Relaxed structures: HfNbMnCo

One point defect at a time was put into HfNbMnCo: Hf-on-Mn antisite; Hf vacancy; O interstitial. The perfect cell has 32 atoms. Its lattice was held, and the atoms relaxed.

HfNbMnCo (F-43m), spin-polarized, relaxed in PBEsol:
{"group": "F-43m", "cell": {"a": 6.143}, "sites": [["Co", "4c", 0.25, 0.25, 0.25], ["Hf", "4a", 0, 0, 0], ["Mn", "4d", 0.25, 0.25, 0.75], ["Nb", "4b", 0, 0, 0.5]]}

A neutral Hf-on-Mn antisite in HfNbMnCo (F-43m), 32-atom cell, spin-polarized, relaxed in PBEsol:
{"group": "F-43m", "cell": {"a": 12.286}, "sites": [["Co", "4a", 0, 0, 0], ["Co", "4b", 0, 0, 0.5], ["Co", "24g", 0.0018, 0.25, 0.25], ["Hf", "4d", 0.25, 0.25, 0.75], ["Hf", "16e", 0.1213, 0.1213, 0.6213], ["Hf", "16e", 0.1258, 0.1258, 0.1258], ["Mn", "4c", 0.25, 0.25, 0.25], ["Mn", "24f", 0, 0, 0.2505], ["Nb", "16e", 0.1212, 0.1212, 0.8788], ["Nb", "16e", 0.1266, 0.1266, 0.3734]]}

A neutral Hf vacancy in HfNbMnCo (F-43m), 32-atom cell, spin-polarized, relaxed in PBEsol:
{"group": "F-43m", "cell": {"a": 12.286}, "sites": [["Co", "16e", 0.1233, 0.1233, 0.3767], ["Co", "16e", 0.1243, 0.1243, 0.8757], ["Hf", "4b", 0, 0, 0.5], ["Hf", "24g", 0.0015, 0.25, 0.25], ["Mn", "16e", 0.1242, 0.1242, 0.1242], ["Mn", "16e", 0.1253, 0.1253, 0.6253], ["Nb", "4c", 0.25, 0.25, 0.25], ["Nb", "4d", 0.25, 0.25, 0.75], ["Nb", "24f", 0, 0, 0.2415]]}

A neutral O interstitial in HfNbMnCo (F-43m), 32-atom cell, spin-polarized, relaxed in PBEsol:
33
Lattice="0 6.1433 6.1433 6.1433 0 6.1433 6.1433 6.1433 0" pbc="T T T"
Hf 3.065 3.062 0.033
Co 1.211 1.536 1.559
Co 4.615 4.614 1.564
Nb 3.055 3.08 3.103
Hf 6.17 3.091 3.115
Hf 3.068 6.141 3.098
Nb 6.113 6.138 3.1
Hf 9.208 6.153 3.085
Co 4.615 1.54 4.638
Co 1.553 4.608 4.631
Mn 4.58 4.607 4.631
Co 7.693 4.607 4.631
Co 4.615 7.675 4.624
Mn 7.676 7.683 4.624
Hf 6.17 6.123 6.147
Hf 12.254 6.117 6.14
Nb 6.113 3.077 6.162
Nb 3.055 6.135 6.159
Nb 9.215 6.14 6.163
Nb 6.165 9.206 6.176
Hf 9.212 9.218 6.164
Co 4.615 4.6 7.698
Mn 7.676 4.6 7.707
O 3.113 7.68 7.702
Mn 4.967 7.679 7.702
Co 7.733 7.679 7.702
Mn 10.717 7.679 7.702
Mn 7.676 10.757 7.698
Nb 6.165 6.152 9.229
Nb 9.215 9.218 9.241
Hf 12.254 9.241 9.264
Mn 7.676 7.675 10.781
Mn 10.716 10.751 10.774
